Relaxed structures: SnGeS2Se2

Sheets with different numbers of (100) layers were taken from layered SnGeS2Se2, stacked as in the bulk. Indices refer to the conventional cell of the ordered crystal (Cm). Each sheet stands free in vacuum, and its atoms and in-plane lattice relaxed.

SnGeS2Se2 (Cm), relaxed in PBE+D3(BJ) (VASP):
{"group": "Cm", "cell": {"a": 13.284, "b": 3.643, "c": 12.577, "beta": 117.67}, "sites": [["Ge", "2a", 0.006, 0.5, 0.7461], ["Ge", "2a", 0.4968, 0.5, 0.5012], ["S", "2a", 0.1145, 0.5, 0.6387], ["S", "2a", 0.126, 0.5, 0.149], ["S", "2a", 0.3716, 0.5, 0.1041], ["S", "2a", 0.3773, 0, 0.3656], ["Se", "2a", 0.1314, 0, 0.4097], ["Se", "2a", 0.1362, 0, 0.8895], ["Se", "2a", 0.3689, 0, 0.8408], ["Se", "2a", 0.3739, 0.5, 0.6038], ["Sn", "2a", 0.0034, 0, 0.0007], ["Sn", "2a", 0.494, 0, 0.2509]]}

A sheet of SnGeS2Se2 (Cm), 1 layer, relaxed in PBE+D3(BJ) (VASP):
12
Lattice="3.6395 0 0 0 12.5401 0 0 0 16.1402" pbc="T T F"
Se 0 8.308 6.504
Se 1.82 11.387 6.45
S 0 2.124 6.575
S 1.82 5.321 6.643
Sn 1.82 3.185 8.047
Ge 0 6.306 8.029
Ge 1.82 9.317 8.032
Sn 0 12.527 8.064
S 1.82 7.341 9.377
S 1.82 1.057 9.544
Se 0 10.293 9.582
Se 0 4.344 9.659

A sheet of SnGeS2Se2 (Cm), 2 layers, relaxed in PBE+D3(BJ) (VASP):
24
Lattice="3.6459 0 0 0 12.5523 0 0 0 22.0177" pbc="T T F"
S 0 2.117 6.537
Se 0 8.335 6.531
Se 1.823 11.395 6.47
S 1.823 5.352 6.619
Sn 1.823 3.194 7.991
Ge 0 6.314 8.021
Sn 0 0.003 8.069
Ge 1.823 9.336 8.064
S 1.823 7.339 9.385
S 1.823 1.091 9.528
Se 0 4.334 9.612
Se 0 10.33 9.603
Se 1.823 5.263 12.428
Se 0 8.277 12.365
S 1.823 11.567 12.428
S 0 2.246 12.495
Sn 0 0.096 13.879
Ge 1.823 3.226 13.895
Ge 0 6.24 13.978
Sn 1.823 9.439 13.955
S 0 4.233 15.268
S 0 10.539 15.409
Se 1.823 1.25 15.494
Se 1.823 7.227 15.517
